Relaxed structures: SrCa2Te3

In SrCa2Te3, one Te atom in 12 (next to 3 Ca and 3 Sr) was replaced by Se, Sb or I. All runs used one cell of 24 atoms, in which the atoms and the lattice relaxed.

Se substituting for Te (next to 3 Ca and 3 Sr) in SrCa2Te3 (P-3m1), 1 in 12, relaxed in r2SCAN:
{"group": "P3m1", "cell": {"a": 9.128, "c": 11.182}, "sites": [["Ca", "1a", 0, 0, 0.338], ["Ca", "1c", "2/3", "1/3", 0.6613], ["Ca", "3d", 0.0006, 0.5003, 0.3384], ["Ca", "3d", 0.1616, 0.3232, 0.6664], ["Se", "1a", 0, 0, 0.8232], ["Sr", "1b", "1/3", "2/3", 0.0005], ["Sr", "3d", 0.3258, 0.1629, 0.9951], ["Te", "1b", "1/3", "2/3", 0.5037], ["Te", "1c", "2/3", "1/3", 0.1742], ["Te", "3d", 0.0003, 0.5001, 0.8219], ["Te", "3d", 0.1662, 0.3324, 0.1769], ["Te", "3d", 0.3324, 0.1662, 0.5009]]}

Se substituting for Te (next to 3 Ca and 3 Sr) in SrCa2Te3 (P-3m1), 1 in 12, relaxed in PBEsol:
{"group": "P3m1", "cell": {"a": 9.002, "c": 11.021}, "sites": [["Ca", "1a", 0, 0, 0.3382], ["Ca", "1c", "2/3", "1/3", 0.6612], ["Ca", "3d", 0.0008, 0.5004, 0.3385], ["Ca", "3d", 0.1614, 0.3227, 0.6664], ["Se", "1a", 0, 0, 0.8231], ["Sr", "1b", "1/3", "2/3", 0.0004], ["Sr", "3d", 0.3257, 0.1629, 0.9951], ["Te", "1b", "1/3", "2/3", 0.5045], ["Te", "1c", "2/3", "1/3", 0.1741], ["Te", "3d", 0.0003, 0.5002, 0.8216], ["Te", "3d", 0.1662, 0.3325, 0.1772], ["Te", "3d", 0.3326, 0.1663, 0.5006]]}

Sb substituting for Te (next to 3 Ca and 3 Sr) in SrCa2Te3 (P-3m1), 1 in 12, spin-polarized, relaxed in r2SCAN:
{"group": "P3m1", "cell": {"a": 9.143, "c": 11.343}, "sites": [["Ca", "1a", 0, 0, 0.3382], ["Ca", "1c", "2/3", "1/3", 0.6616], ["Ca", "3d", 0.0002, 0.5001, 0.3383], ["Ca", "3d", 0.1663, 0.3326, 0.6594], ["Sb", "1a", 0, 0, 0.8225], ["Sr", "1b", "1/3", "2/3", 0.9998], ["Sr", "3d", 0.3326, 0.1663, 0.0023], ["Te", "1b", "1/3", "2/3", 0.5001], ["Te", "1c", "2/3", "1/3", 0.1779], ["Te", "3d", 0.1672, 0.3345, 0.179], ["Te", "3d", 0.3345, 0.1672, 0.4988], ["Te", "3d", 0.5002, 0.0003, 0.8222]]}

Sb substituting for Te (next to 3 Ca and 3 Sr) in SrCa2Te3 (P-3m1), 1 in 12, spin-polarized, relaxed in PBEsol:
{"group": "P3m1", "cell": {"a": 9.011, "c": 11.171}, "sites": [["Ca", "1a", 0, 0, 0.3383], ["Ca", "1c", "2/3", "1/3", 0.6615], ["Ca", "3d", 0.0002, 0.5001, 0.3385], ["Ca", "3d", 0.1661, 0.3321, 0.66], ["Sb", "1a", 0, 0, 0.8221], ["Sr", "1b", "1/3", "2/3", 0.9997], ["Sr", "3d", 0.3321, 0.1661, 0.0016], ["Te", "1b", "1/3", "2/3", 0.5005], ["Te", "1c", "2/3", "1/3", 0.1778], ["Te", "3d", 0.1672, 0.3345, 0.1792], ["Te", "3d", 0.3344, 0.1672, 0.4988], ["Te", "3d", 0.5002, 0.0004, 0.8219]]}

I substituting for Te (next to 3 Ca and 3 Sr) in SrCa2Te3 (P-3m1), 1 in 12, relaxed in r2SCAN:
{"group": "P3m1", "cell": {"a": 9.174, "c": 11.209}, "sites": [["Ca", "1a", 0, 0, 0.3385], ["Ca", "1c", "2/3", "1/3", 0.6618], ["Ca", "3d", 0.1736, 0.3471, 0.6549], ["Ca", "3d", 0.5005, 0.001, 0.3379], ["I", "1a", 0, 0, 0.8221], ["Sr", "1b", "1/3", "2/3", 0.0011], ["Sr", "3d", 0.3424, 0.1712, 0.0058], ["Te", "1b", "1/3", "2/3", 0.4936], ["Te", "1c", "2/3", "1/3", 0.1821], ["Te", "3d", 0.0004, 0.5002, 0.8225], ["Te", "3d", 0.1659, 0.3317, 0.1765], ["Te", "3d", 0.3313, 0.1656, 0.5026]]}

I substituting for Te (next to 3 Ca and 3 Sr) in SrCa2Te3 (P-3m1), 1 in 12, relaxed in PBEsol:
{"group": "P3m1", "cell": {"a": 9.044, "c": 11.047}, "sites": [["Ca", "1a", 0, 0, 0.3387], ["Ca", "1c", "2/3", "1/3", 0.6617], ["Ca", "3d", 0.1732, 0.3464, 0.6552], ["Ca", "3d", 0.5006, 0.0011, 0.3381], ["I", "1a", 0, 0, 0.8213], ["Sr", "1b", "1/3", "2/3", 0.0011], ["Sr", "3d", 0.3417, 0.1709, 0.0054], ["Te", "1b", "1/3", "2/3", 0.4934], ["Te", "1c", "2/3", "1/3", 0.1821], ["Te", "3d", 0.0003, 0.5001, 0.8223], ["Te", "3d", 0.1659, 0.3318, 0.1771], ["Te", "3d", 0.3314, 0.1657, 0.5025]]}
